Relaxed structures: Sc3InN4

Biaxial strain was applied to Sc3InN4 in the (001) plane. Positive strain is tensile. Indices refer to the conventional cell of the ordered crystal (C2/m). On the cubic axes of the simpler crystal in which Sc and In aren't told apart, (001) is of the type {311}. The atoms and the rest of the lattice relaxed, so that the only stress is the imposed one.

Sc3InN4 (C2/m), relaxed in PBE (VASP):
{"group": "C2/m", "cell": {"a": 10.68, "b": 3.239, "c": 5.592, "beta": 99.74}, "sites": [["In", "2c", 0, 0, 0.5], ["N", "4i", 0.1268, 0, 0.8861], ["N", "4i", 0.1311, 0.5, 0.3692], ["Sc", "2b", 0, 0.5, 0], ["Sc", "4i", 0.2495, 0, 0.2488]]}

Sc3InN4 (C2/m), +0.75% biaxial strain in the (001) plane, relaxed in PBE (VASP):
{"group": "C2/m", "cell": {"a": 10.76, "b": 3.263, "c": 5.57, "beta": 100.05}, "sites": [["In", "2c", 0, 0, 0.5], ["N", "4i", 0.1265, 0, 0.8855], ["N", "4i", 0.1314, 0.5, 0.3688], ["Sc", "2b", 0, 0.5, 0], ["Sc", "4i", 0.2493, 0, 0.249]]}

Sc3InN4 (C2/m), +1.5% biaxial strain in the (001) plane, relaxed in PBE (VASP):
{"group": "C2/m", "cell": {"a": 10.84, "b": 3.288, "c": 5.549, "beta": 100.39}, "sites": [["In", "2c", 0, 0, 0.5], ["N", "4i", 0.1261, 0, 0.8848], ["N", "4i", 0.1319, 0.5, 0.3683], ["Sc", "2b", 0, 0.5, 0], ["Sc", "4i", 0.249, 0, 0.2491]]}

Sc3InN4 (C2/m), +2.25% biaxial strain in the (001) plane, relaxed in PBE (VASP):
{"group": "C2/m", "cell": {"a": 10.92, "b": 3.312, "c": 5.53, "beta": 100.78}, "sites": [["In", "2c", 0, 0, 0.5], ["N", "4i", 0.1257, 0, 0.884], ["N", "4i", 0.1324, 0.5, 0.3677], ["Sc", "2b", 0, 0.5, 0], ["Sc", "4i", 0.2486, 0, 0.2494]]}

Sc3InN4 (C2/m), +2.25% biaxial strain in the (001) plane, other dimensions held, relaxed in PBE (VASP):
{"group": "C2/m", "cell": {"a": 10.92, "b": 3.312, "c": 5.596, "beta": 99.96}, "sites": [["In", "2c", 0, 0, 0.5], ["N", "4i", 0.1263, 0, 0.8855], ["N", "4i", 0.1317, 0.5, 0.3685], ["Sc", "2b", 0, 0.5, 0], ["Sc", "4i", 0.2485, 0, 0.2487]]}
